Relaxed structures: ZrMoN2

In ZrMoN2, every Mo atom was replaced by Cr, Ta or W. Each began in the structure of ZrMoN2, and the atoms and the lattice relaxed within its symmetry.

ZrTaN2 (P-3m1), held on the lattice of ZrMoN2, relaxed in PBEsol (VASP):
{"group": "P-3m1", "cell": {"a": 2.937, "c": 5.811}, "sites": [["N", "2d", "1/3", "2/3", 0.7345], ["Ta", "1b", 0, 0, 0.5], ["Zr", "1a", 0, 0, 0]]}
